Cubic KYSn2O6 from first principles

This crystal was derived from KLaHf2O6 (Cm; itself made from BaTiO3 by substitution) by replacing La by Y, then replacing Hf by Sn, then relaxing it anew from a structure of space group Fm-3m.

How was it computed?
Structure relaxed by r2SCAN in the program VASP. Also run on that structure: the hybrid HSE06@PBE (GPAW). Relaxed separately: PBEsol (GPAW) and the machine-learned potential MACE-MPA-0.

Computing times, on virtual CPUs of a shared Intel Xeon server
Method | k-points | One run
r2SCAN (VASP) | 6×6×6 | not given
r2SCAN (GPAW) | 6×6×6 | 5.1 min on 4 CPUs
PBEsol (GPAW) | 6×6×6 | 2.2 min on 2 CPUs
SCAN (VASP) | 6×6×6 | not given
HSE06@PBE (GPAW) | 3×3×3 | 88 s on 4 CPUs
MACE-MPA-0 | n/a | under 1 s on 1 CPU
One run is the wall time to compute the 10-atom cell from scratch, at fixed geometry with those k-points, plus any analysis of its bands, orbitals and charges, which differs between methods.

A machine-learned potential finds that this structure, once disturbed, distorts and gains at least 213 meV per atom.

Where are the atoms?
The crystal is cubic, Fm-3m (No. 225), with a = 8.054 Å. Its sites are O 24d (0, 1/4, 1/4); K 4a (0, 0, 0); Y 4b (0, 0, 1/2); Sn 8c (1/4, 1/4, 1/4). Sn has 6 O at 2.01 Å.

What is known of its stability?
At 0 K, PBEsol finds it unstable, with imaginary vibration at the zone centre (down to 296i cm⁻¹). In r2SCAN another structure, of space group Amm2, lies 163 meV/atom lower.

What does the calculation predict?
Property | Method and value
Band gap (eV) | r2SCAN gives 2.49, HSE06@PBE gives 3.48, PBEsol gives 1.74
Formation energy (eV/atom) | r2SCAN gives −2.166, PBEsol gives −1.981, MACE-MPA-0 gives −2.018
Volume per atom (Å³) | r2SCAN gives 13.06, PBEsol gives 12.95, MACE-MPA-0 gives 13.47
Bulk modulus (GPa) | PBEsol gives 168, MACE-MPA-0 gives 150
Harmonic-mean electron mass (m_e) | r2SCAN gives 0.238, PBEsol gives 0.221
Shear modulus (GPa) | PBEsol gives 92, MACE-MPA-0 gives 88

In r2SCAN the gap is direct; the valence edge is mainly O p; the conduction edge is mainly Sn s and O s.